Relaxed structures: FeCoNi2

In FeCoNi2, a fraction x of the Ni atoms was replaced by Pt. Every composition used one cell of 8 atoms with 4 of these sites, and the atoms and the lattice relaxed.

Fe2Co2Ni3Pt (Fmmm), spin-polarized, relaxed in r2SCAN:
{"group": "Fmmm", "cell": {"a": 7.079, "b": 7.179, "c": 7.336}, "sites": [["Co", "8d", 0.25, 0, 0.25], ["Fe", "8c", 0, 0.25, 0.25], ["Ni", "4a", 0, 0, 0], ["Ni", "8e", 0.25, 0.25, 0], ["Pt", "4b", 0, 0, 0.5]]}

FeCoNiPt (Pmmm), spin-polarized, relaxed in r2SCAN:
{"group": "Pmmm", "cell": {"a": 3.609, "b": 3.666, "c": 3.723}, "sites": [["Co", "1f", 0.5, 0.5, 0], ["Fe", "1a", 0, 0, 0], ["Ni", "1d", 0.5, 0, 0.5], ["Pt", "1g", 0, 0.5, 0.5]]}

FeCoNiPt (Pmmm), spin-polarized, relaxed in HSE06:
{"group": "Pmmm", "cell": {"a": 3.664, "b": 3.691, "c": 3.82}, "sites": [["Co", "1d", 0.5, 0, 0.5], ["Fe", "1a", 0, 0, 0], ["Ni", "1g", 0, 0.5, 0.5], ["Pt", "1f", 0.5, 0.5, 0]]}

FeCoNiPt (Pmmm), spin-polarized, relaxed in HSE12s:
{"group": "Pmmm", "cell": {"a": 3.618, "b": 3.732, "c": 4.01}, "sites": [["Co", "1g", 0, 0.5, 0.5], ["Fe", "1a", 0, 0, 0], ["Ni", "1d", 0.5, 0, 0.5], ["Pt", "1f", 0.5, 0.5, 0]]}

Fe2Co2NiPt3 (Fmmm), spin-polarized, relaxed in r2SCAN:
{"group": "Fmmm", "cell": {"a": 7.408, "b": 7.48, "c": 7.546}, "sites": [["Co", "8d", 0.25, 0, 0.25], ["Fe", "8e", 0.25, 0.25, 0], ["Ni", "4b", 0, 0, 0.5], ["Pt", "4a", 0, 0, 0], ["Pt", "8c", 0, 0.25, 0.25]]}

FeCoPt2 (P4/mmm), spin-polarized, relaxed in HSE06:
{"group": "P4/mmm", "cell": {"a": 3.901, "c": 3.68}, "sites": [["Co", "1c", 0.5, 0.5, 0], ["Fe", "1a", 0, 0, 0], ["Pt", "2e", 0, 0.5, 0.5]]}

FeCoPt2 (P4/mmm), spin-polarized, relaxed in HSE12s:
{"group": "P4/mmm", "cell": {"a": 3.948, "c": 3.646}, "sites": [["Co", "1c", 0.5, 0.5, 0], ["Fe", "1a", 0, 0, 0], ["Pt", "2e", 0, 0.5, 0.5]]}
